Tetragonal Rb2KMn2F7 from first principles

The starting structure is that of K3Zn2F7 (I4/mmm), with Zn replaced by Mn, and the K on one of its sites replaced by Rb.

VASP relaxed the atoms and the lattice in PBE+U, with PBE PAW potentials (F, K_sv, Mn_pv, Rb_sv), a 520 eV cutoff, Gaussian smearing of 0.05 eV, U = 3.9 eV on Mn d and 4×4×4 k-points along the computed cell's own vectors. r2SCAN was run once at that geometry, with no U, from the same starting spins. The spins are collinear and spin–orbit coupling is left out, so no moment has an orbital part. An atom's moment is the part within a sphere round it, so the atoms' moments needn't add up to the cell's. In a test, such moments on V to Ni lay typically 0.2 to 0.4 μB from measured ordered moments. In a test, a search of spin orders like the one below ended with antiparallel spins for three in four known antiferromagnets, and with parallel ones for seven in eight ferromagnets.

Computing times, on virtual CPUs of a shared Intel Xeon server
Method | k-points | Work | Runs | Total CPU time
PBE+U (VASP) | 4×4×4 | 1 cell of 24 atoms, relaxed | 8 | 5 h
r2SCAN (VASP) | 4×4×4 | 1 cell of 24 atoms, fixed geometry | 1 | 2.3 h
A total includes any relaxation, mostly from another method's geometry, and further runs for band edges, spin states, other properties or references, whose cells and meshes can differ.

The PBE+U formation energy is against the pure elements, each relaxed by the same method but with no U on Mn. It includes the fitted corrections of Wang et al. (2021) that the Materials Project uses: −0.462 eV for each F and −1.668 eV for each Mn. In a test on known compounds, such values lay typically 0.05 eV per atom from measured enthalpies, and over 0.18 in one case of ten. It doesn't show whether the crystal is stable against other compounds.

The crystal is tetragonal (I4/mmm). Its 24-atom cell in POSCAR format:
Rb2KMn2F7
1.0
4.2861 4.2861 0
-4.2861 4.2861 0
-2.143 2.143 11.2726
F K Mn Rb
14 2 4 4
Direct
0 0 0
0.25 0.8426 0.8148
0.75 0.8426 0.8148
0.75 0.1574 0.1852
0.25 0.1574 0.1852
0.5 0.3105 0.379
0.5 0.6895 0.621
0.5 0.5 0
0.75 0.3426 0.8148
0.25 0.3426 0.8148
0.25 0.6574 0.1852
0.75 0.6574 0.1852
0 0.8105 0.379
0 0.1895 0.621
0.5 0 0
0 0.5 0
0.5 0.4054 0.1892
0.5 0.5946 0.8108
0 0.9054 0.1892
0 0.0946 0.8108
0.5 0.185 0.63
0.5 0.815 0.37
0 0.685 0.63
0 0.315 0.37

Spin moments in μB, in the same order of atoms:
PBE+U: 0.00 0.00 0.00 0.00 0.00 0.02 −0.02 0.00 0.00 0.00 0.00 0.00 −0.02 0.02 0.00 0.00 4.66 −4.66 −4.66 4.66 0.00 0.00 0.00 0.00
r2SCAN: 0.00 0.00 0.00 0.00 0.00 0.03 −0.03 0.00 0.00 0.00 0.00 0.00 −0.03 0.03 0.00 0.00 4.59 −4.59 −4.59 4.59 0.00 0.00 0.00 0.00

Net spin moment of the 24-atom cell: PBE+U gives 0.00 μB, r2SCAN gives 0.00 μB
Formation energy: PBE+U gives −3.016 eV/atom
Volume: PBE+U gives 17.26 Å³ per atom

In PBE+U the state given has antiparallel spins that cancel, and a gap at the computed k-points. Its spins started with sizes of 5 μB on Mn. The cell was doubled to hold this order. The crystal was first relaxed from a start with parallel spins, and two other patterns of signs were then tried at that geometry. The lower lay 18 meV per atom of Mn below the first state, so it was relaxed in its turn and is the one given. The first had parallel spins, with a net moment of 20.00 μB for this cell. An order that wasn't tried may lie lower. The relaxation kept the symmetry of the atoms and their starting spins. Any distortions of under 0.02 Å were then averaged out.